Crystal record: ZrTiSi2 (P21/m)

The starting structure is that of TiSi (Pnma), with 1/2 of the Ti replaced by Zr in one ordered arrangement.

We optimised the atoms and lattice with plane-wave PBEsol, keeping the symmetry. For comparison we relaxed it with the machine-learned potential PET-MAD-S 1.6.

Computing times, on virtual CPUs of a shared Intel Xeon (Granite Rapids) server
Method | k-points | One run
PBEsol | 7×10×6 | 98 s on 1 CPU
r2SCAN | 7×10×6 | 3.2 min on 1 CPU
PET-MAD-S 1.6 | n/a | under 1 s on 1 CPU
One run is the wall time to compute the 8-atom cell from scratch, at fixed geometry with those k-points, plus any analysis of its bands, orbitals and charges, which differs between methods.

The density of states is a broadened average over interpolated bands, and can be 20% or more from the value at the Fermi level itself.

The crystal is monoclinic (P21/m). Its primitive cell in extended XYZ format, in Å:
8
Lattice="5.1373 0 0.0558 0 3.6955 0 0.0733 0 6.7333" pbc="T T T"
Si 4.473 2.772 3.751
Si 0.737 0.924 3.038
Si 1.868 0.924 6.517
Si 3.343 2.772 0.272
Ti 4.552 0.924 5.595
Ti 0.659 2.772 1.194
Zr 1.95 2.772 4.587
Zr 3.26 0.924 2.202

At 0 K, PBEsol finds no imaginary vibration at the zone centre.

Property | Method and value
Formation energy (eV/atom) | PBEsol gives −0.907, PET-MAD-S 1.6 gives −0.866
Volume per atom (Å³) | PBEsol gives 15.98, PET-MAD-S 1.6 gives 16.33
Bulk modulus (GPa) | PET-MAD-S 1.6 gives 134
Density of states at E_F (states/eV per atom) | PBEsol gives 0.29
Highest phonon at Γ (cm⁻¹) | PBEsol gives 428, PET-MAD-S 1.6 gives 422

It has no band gap in PBEsol, and the states at the Fermi level are mainly Ti d and Zr d.